Relaxed structures: Pb3HfTi2O9

Biaxial strain was applied to Pb3HfTi2O9 in the (10-10) plane. Positive strain is tensile. Indices refer to the conventional cell of the ordered crystal (P-3m1). The atoms and the rest of the lattice relaxed, so that the only stress is the imposed one.

Pb3HfTi2O9 (P-3m1), -1% biaxial strain in the (10-10) plane, relaxed in PBE (Quantum ESPRESSO):
{"group": "C2/m", "cell": {"a": 9.933, "b": 5.644, "c": 6.998, "beta": 90.02}, "sites": [["Hf", "2a", 0, 0, 0], ["O", "2d", 0, 0.5, 0.5], ["O", "4f", 0.25, 0.25, 0.5], ["O", "4i", 0.1682, 0, 0.1781], ["O", "8j", 0.0866, 0.254, 0.8242], ["Pb", "2c", 0, 0, 0.5], ["Pb", "4i", 0.1675, 0.5, 0.2087], ["Ti", "4i", 0.1671, 0.5, 0.676]]}

Pb3HfTi2O9 (P-3m1), -2% biaxial strain in the (10-10) plane, relaxed in PBE (Quantum ESPRESSO):
{"group": "C2/m", "cell": {"a": 10.004, "b": 5.587, "c": 6.928, "beta": 90.17}, "sites": [["Hf", "2a", 0, 0, 0], ["O", "2d", 0, 0.5, 0.5], ["O", "4f", 0.25, 0.25, 0.5], ["O", "4i", 0.1663, 0, 0.1805], ["O", "8j", 0.0913, 0.2534, 0.827], ["Pb", "2c", 0, 0, 0.5], ["Pb", "4i", 0.174, 0.5, 0.194], ["Ti", "4i", 0.1666, 0.5, 0.6696]]}

Pb3HfTi2O9 (P-3m1), -3% biaxial strain in the (10-10) plane, relaxed in PBE (Quantum ESPRESSO):
{"group": "C2/m", "cell": {"a": 10.091, "b": 5.53, "c": 6.857, "beta": 90.31}, "sites": [["Hf", "2a", 0, 0, 0], ["O", "2d", 0, 0.5, 0.5], ["O", "4f", 0.25, 0.25, 0.5], ["O", "4i", 0.1655, 0, 0.1809], ["O", "8j", 0.0939, 0.2533, 0.8285], ["Pb", "2c", 0, 0, 0.5], ["Pb", "4i", 0.1784, 0.5, 0.1818], ["Ti", "4i", 0.1662, 0.5, 0.6645]]}

Pb3HfTi2O9 (P-3m1), -3% biaxial strain in the (10-10) plane, other dimensions held, relaxed in PBE (Quantum ESPRESSO):
{"group": "C2/m", "cell": {"a": 9.874, "b": 5.53, "c": 6.857, "beta": 90.0}, "sites": [["Hf", "2a", 0, 0, 0], ["O", "2d", 0, 0.5, 0.5], ["O", "4f", 0.25, 0.25, 0.5], ["O", "4i", 0.1665, 0, 0.1807], ["O", "8j", 0.0917, 0.2548, 0.8282], ["Pb", "2c", 0, 0, 0.5], ["Pb", "4i", 0.1726, 0.5, 0.182], ["Ti", "4i", 0.1668, 0.5, 0.6645]]}
